Relaxed structures: Ge5Si2C

One point defect at a time was put into Ge5Si2C: Si-on-C antisite; Li interstitial. The perfect cell has 32 atoms. Its lattice was held, and the atoms relaxed.

A neutral Si-on-C antisite in Ge5Si2C (Cm), 32-atom cell, relaxed in r2SCAN:
32
Lattice="-6.2584 -5.6696 0.0002 -5.1203 1.8899 -6.4695 1.1381 -7.5595 -6.4697" pbc="T T T"
Si -3.97 -5.691 -12.873
Ge -9.811 -9.413 -11.523
Ge -7.416 -9.393 -11.248
Ge -6.523 -7.549 -10.027
C -4.544 -7.489 -9.698
C -4.557 -3.768 -9.728
Ge -4.095 -5.65 -8.716
Ge -4.071 -1.907 -8.734
Ge -3.992 -9.187 -8.601
Si -7.985 -7.55 -8.188
Si -1.783 -5.665 -8.151
Si -7.947 -3.839 -8.161
Ge -7.422 -9.435 -6.948
Ge -1.161 -7.531 -6.886
Ge -7.452 -5.698 -6.871
Ge -7.545 -1.902 -6.925
Si -5.131 -5.725 -6.493
Si -5.197 -1.865 -6.538
Si -5.123 -9.393 -6.443
Ge -4.554 -3.775 -5.298
Ge -4.661 -7.558 -5.005
Ge -4.732 -0.036 -5.032
Ge -2.232 -7.564 -4.764
Ge -8.579 -5.734 -4.788
Ge -2.184 -3.776 -4.819
Ge -1.418 -5.668 -3.579
Ge -7.936 -3.789 -3.628
Ge -1.402 -1.901 -3.569
C -5.675 -7.638 -3.235
Si -5.66 -3.784 -3.211
Ge -5.148 -5.936 -2.126
Si -2.808 -1.842 -1.687

A neutral Si-on-C antisite in Ge5Si2C (Cm), 32-atom cell, relaxed in PBEsol (doubtful: it relaxed to a cell whose proportions differ from the given one's by over 8%):
32
Lattice="-6.2578 -5.6523 0.002 -5.118 1.8841 -6.4551 1.1398 -7.5364 -6.4571" pbc="T T T"
Si -3.956 -5.674 -12.846
Ge -9.809 -9.383 -11.49
Ge -7.415 -9.358 -11.215
Ge -6.507 -7.522 -9.998
C -4.537 -7.454 -9.672
C -4.551 -3.756 -9.704
Ge -4.097 -5.624 -8.708
Ge -4.075 -1.908 -8.725
Ge -3.985 -9.139 -8.587
Si -7.99 -7.525 -8.179
Si -7.944 -3.833 -8.152
Si -1.787 -5.647 -8.138
Ge -7.415 -9.403 -6.936
Ge -1.154 -7.505 -6.869
Ge -7.45 -5.684 -6.851
Ge -7.56 -1.898 -6.912
Si -5.125 -5.715 -6.483
Si -5.206 -1.856 -6.532
Si -5.113 -9.363 -6.432
Ge -4.559 -3.762 -5.287
Ge -4.662 -7.537 -4.984
Ge -4.741 -0.04 -5.012
Ge -2.235 -7.542 -4.752
Ge -8.587 -5.724 -4.773
Ge -2.187 -3.764 -4.81
Ge -1.407 -5.649 -3.572
Ge -7.924 -3.781 -3.618
Ge -1.387 -1.898 -3.561
C -5.671 -7.623 -3.224
Si -5.647 -3.772 -3.187
Ge -5.147 -5.936 -2.121
Si -2.805 -1.833 -1.691

A neutral Li interstitial in Ge5Si2C (Cm), 32-atom cell, relaxed in r2SCAN:
33
Lattice="-6.2584 -5.6696 0.0002 -5.1203 1.8899 -6.4695 1.1381 -7.5595 -6.4697" pbc="T T T"
Si -3.967 -5.677 -12.909
Ge -9.785 -9.437 -11.491
Ge -7.35 -9.442 -11.203
Ge -6.497 -7.556 -10.012
C -4.523 -7.537 -9.673
C -4.549 -3.683 -9.717
Ge -4.089 -9.641 -8.773
Ge -4.092 -5.487 -8.775
Ge -4.071 -1.854 -8.712
Si -7.98 -7.552 -8.184
Si -1.724 -5.643 -8.18
Si -7.98 -3.782 -8.178
Li -3.642 -7.563 -7.543
Ge -7.486 -9.434 -6.894
Ge -1.177 -7.56 -6.898
Ge -7.494 -5.671 -6.899
Ge -7.477 -1.905 -6.881
Si -5.152 -9.486 -6.454
Si -5.162 -5.634 -6.458
Si -5.144 -1.883 -6.438
Ge -4.683 -7.559 -5.021
Ge -4.683 -3.786 -5.032
Ge -4.693 -0.005 -5
Ge -8.524 -5.679 -4.758
Ge -2.26 -3.771 -4.756
Ge -2.233 -7.562 -4.743
Ge -1.413 -5.645 -3.569
Ge -7.675 -3.804 -3.57
Ge -1.411 -1.888 -3.565
C -5.686 -7.564 -3.234
C -5.691 -3.883 -3.248
Ge -5.204 -5.71 -2.253
Si -2.858 -1.924 -1.706

A neutral Li interstitial in Ge5Si2C (Cm), 32-atom cell, relaxed in PBEsol (doubtful: it relaxed to a cell whose proportions differ from the given one's by over 8%):
33
Lattice="-6.2578 -5.6523 0.002 -5.118 1.8841 -6.4551 1.1398 -7.5364 -6.4571" pbc="T T T"
Ge -9.783 -9.403 -11.458
Ge -7.35 -9.411 -11.172
Ge -6.478 -7.532 -9.984
C -4.544 -3.665 -9.695
C -4.512 -7.519 -9.638
Ge -4.091 -9.599 -8.772
Ge -4.093 -5.479 -8.77
Ge -4.071 -1.847 -8.703
Si -7.982 -7.53 -8.177
Si -1.728 -5.63 -8.171
Si -7.979 -3.77 -8.171
Li -3.621 -7.539 -7.499
Ge -7.492 -9.406 -6.878
Ge -1.163 -7.537 -6.882
Ge -7.497 -5.655 -6.884
Ge -7.483 -1.898 -6.867
Si -5.15 -9.455 -6.451
Si -5.159 -5.62 -6.452
Si -11.344 -3.777 -6.423
Si -5.144 -1.877 -6.429
Ge -4.688 -7.537 -5.002
Ge -4.691 -3.776 -5.015
Ge -4.697 -0.01 -4.976
Ge -2.236 -7.541 -4.732
Ge -8.529 -5.663 -4.743
Ge -2.269 -3.757 -4.742
Ge -1.401 -5.627 -3.562
Ge -7.664 -3.795 -3.558
Ge -1.399 -1.882 -3.554
C -5.682 -7.542 -3.22
C -5.688 -3.875 -3.237
Ge -5.203 -5.694 -2.258
Si -2.864 -1.913 -1.71
